Relaxed structures: VNiSi

In VNiSi, every Ni atom was replaced by Ti or Pt. Each began in the structure of VNiSi, and the atoms and the lattice relaxed within its symmetry.

VPtSi (F-43m), held on the lattice of VNiSi, spin-polarized, relaxed in PBEsol (VASP):
{"group": "F-43m", "cell": {"a": 5.42}, "sites": [["Pt", "4a", 0, 0, 0], ["Si", "4d", 0.25, 0.25, 0.75], ["V", "4c", 0.25, 0.25, 0.25]]}
